Relaxed structures: IrBiS

In IrBiS, one Bi atom in 8 was replaced by Sn or Pb. All runs used one cell of 24 atoms, in which the atoms and the lattice relaxed.

IrBiS (Pca21), relaxed in optB88-vdW (CP2K):
{"group": "Pca2_1", "cell": {"a": 6.285, "b": 6.262, "c": 6.295}, "sites": [["Bi", "4a", 0.1235, 0.1352, 0.0006], ["Ir", "4a", 0.0199, 0.7208, 0.1184], ["S", "4a", 0.1209, 0.6202, 0.7463]]}

Sn substituting for Bi in IrBiS (Pca21), 1 in 8, relaxed in r2SCAN (our DFT code):
24
Lattice="-0.0037 6.1587 6.1936 0.0051 -6.155 6.1899 6.1881 -6.1613 -0.0011" pbc="T T T"
S 3.839 -3.846 1.529
Bi 3.852 -0.823 3.087
Sn 0.761 0.847 3.1
Ir 3.213 -4.444 3.836
Ir 0.164 -1.697 3.81
S 5.436 -9.992 4.636
S 5.459 -3.858 4.611
S 2.356 -2.328 4.623
Bi 5.432 -6.991 6.175
Bi 2.314 -5.333 6.208
Bi 5.42 -0.828 6.193
Bi 2.304 0.825 6.17
Ir 2.978 -7.881 6.915
Ir 6.055 -4.441 6.933
Ir 2.966 -1.716 6.926
Ir 6.066 -10.604 6.955
S 3.831 -3.831 7.725
S 0.742 -2.338 7.736
S 0.751 3.846 7.73
Bi 3.891 -0.814 9.281
Bi 0.763 0.841 9.295
Ir 3.196 -4.447 10.004
Ir 0.13 -1.708 10.018
S 2.356 -2.33 10.799

Sn substituting for Bi in IrBiS (Pca21), 1 in 8, relaxed in PBEsol (our DFT code):
24
Lattice="-0.0048 6.1143 6.1411 0.0043 -6.1119 6.1388 6.1415 -6.1177 -0.0014" pbc="T T T"
S 3.812 -3.812 1.528
Bi 3.829 -0.814 3.059
Sn 0.764 0.831 3.068
Ir 3.208 -4.389 3.797
Ir 0.178 -1.709 3.775
S 5.393 -9.913 4.607
S 5.417 -3.826 4.58
S 2.335 -2.317 4.594
Bi 5.385 -6.94 6.124
Bi 5.371 -0.821 6.137
Bi 2.278 0.817 6.113
Bi 2.289 -5.298 6.152
Ir 5.999 -10.507 6.888
Ir 2.933 -7.848 6.851
Ir 5.987 -4.386 6.868
Ir 2.921 -1.727 6.861
S 3.803 -3.797 7.669
S 0.74 -2.331 7.682
S 0.746 3.811 7.674
Bi 3.866 -0.805 9.201
Bi 0.761 0.833 9.214
Ir 3.194 -4.392 9.913
Ir 0.149 -1.719 9.927
S 2.333 -2.321 10.719

Sn substituting for Bi in IrBiS (Pca21), 1 in 8, relaxed in optB88-vdW (CP2K):
24
Lattice="-0.0066 6.242 6.288 0.0037 -6.238 6.2839 6.2765 -6.2451 -0.0034" pbc="T T T"
S 3.901 -3.889 1.557
Bi 3.903 -0.842 3.134
Sn 0.771 0.86 3.139
Ir 3.265 -4.495 3.888
Ir 0.171 -1.73 3.865
S 5.5 -10.118 4.712
S 5.528 -3.904 4.682
S 2.38 -2.368 4.698
Bi 5.512 -7.094 6.269
Bi 2.35 -5.397 6.3
Bi 5.498 -0.849 6.285
Bi 2.338 0.845 6.264
Ir 3.012 -7.994 7.014
Ir 6.131 -4.492 7.029
Ir 2.999 -1.747 7.025
Ir 6.144 -10.74 7.053
S 3.891 -3.873 7.845
S 0.76 -2.377 7.86
S 0.768 3.89 7.852
Bi 3.938 -0.832 9.423
Bi 0.766 0.862 9.436
Ir 3.245 -4.499 10.15
Ir 0.136 -1.74 10.165
S 2.376 -2.369 10.968

Pb substituting for Bi in IrBiS (Pca21), 1 in 8, relaxed in r2SCAN (our DFT code):
24
Lattice="0.0048 6.1646 6.1996 0.0022 -6.1734 6.2085 6.1955 -6.1677 0.008" pbc="T T T"
S 3.838 -3.84 1.531
Bi 3.871 -0.823 3.103
Pb 0.78 0.831 3.083
Ir 0.148 -1.759 3.839
Ir 3.219 -4.452 3.85
S 2.357 -2.337 4.634
S 5.448 -10.021 4.654
S 5.441 -3.836 4.655
Bi 5.435 -7.006 6.202
Bi 2.315 -5.342 6.214
Bi 5.425 -0.829 6.207
Bi 2.318 0.827 6.186
Ir 6.054 -10.607 6.925
Ir 2.978 -7.888 6.948
Ir 2.975 -1.718 6.949
Ir 6.066 -4.452 6.951
S 3.839 -3.841 7.748
S 0.743 -2.346 7.748
S 0.751 3.841 7.744
Bi 3.902 -0.829 9.311
Bi 0.781 0.82 9.301
Ir 0.132 -1.726 10.046
Ir 3.252 -4.45 10.051
S 2.368 -2.34 10.833

Pb substituting for Bi in IrBiS (Pca21), 1 in 8, relaxed in PBEsol (our DFT code):
24
Lattice="0.0089 6.1188 6.1433 -0.0001 -6.1342 6.1587 6.1448 -6.122 0.0121" pbc="T T T"
S 3.808 -3.806 1.534
Bi 3.847 -0.815 3.075
Pb 0.779 0.812 3.054
Ir 3.215 -4.399 3.812
Ir 0.165 -1.769 3.802
S 5.401 -9.944 4.628
S 5.399 -3.803 4.624
S 2.337 -2.326 4.607
Bi 2.296 0.818 6.127
Bi 5.383 -6.955 6.153
Bi 2.29 -5.308 6.161
Bi 5.38 -0.821 6.155
Ir 5.985 -10.511 6.87
Ir 2.928 -7.859 6.887
Ir 5.996 -4.397 6.888
Ir 2.93 -1.731 6.882
S 3.81 -3.809 7.694
S 0.742 -2.342 7.692
S 0.751 3.801 7.686
Bi 3.877 -0.826 9.23
Bi 0.783 0.808 9.217
Ir 3.245 -4.398 9.957
Ir 0.154 -1.742 9.952
S 2.345 -2.335 10.752

Pb substituting for Bi in IrBiS (Pca21), 1 in 8, relaxed in optB88-vdW (CP2K):
24
Lattice="0.0081 6.2489 6.2941 -0.0001 -6.2617 6.307 6.2821 -6.2512 0.0104" pbc="T T T"
S 3.9 -3.883 1.562
Pb 0.782 0.851 3.133
Bi 3.923 -0.842 3.152
Ir 3.271 -4.506 3.906
Ir 0.157 -1.795 3.894
S 5.512 -10.152 4.735
S 5.51 -3.881 4.733
S 2.382 -2.378 4.712
Bi 5.515 -7.112 6.302
Bi 2.352 -5.408 6.312
Bi 5.51 -0.849 6.306
Bi 2.358 0.846 6.283
Ir 6.13 -10.745 7.03
Ir 3.01 -8.007 7.053
Ir 6.145 -4.504 7.054
Ir 3.011 -1.752 7.051
S 3.902 -3.886 7.874
S 0.763 -2.389 7.874
S 0.775 3.882 7.868
Bi 0.788 0.837 9.445
Bi 3.951 -0.852 9.457
Ir 3.305 -4.505 10.202
Ir 0.141 -1.762 10.196
S 2.392 -2.384 11.008
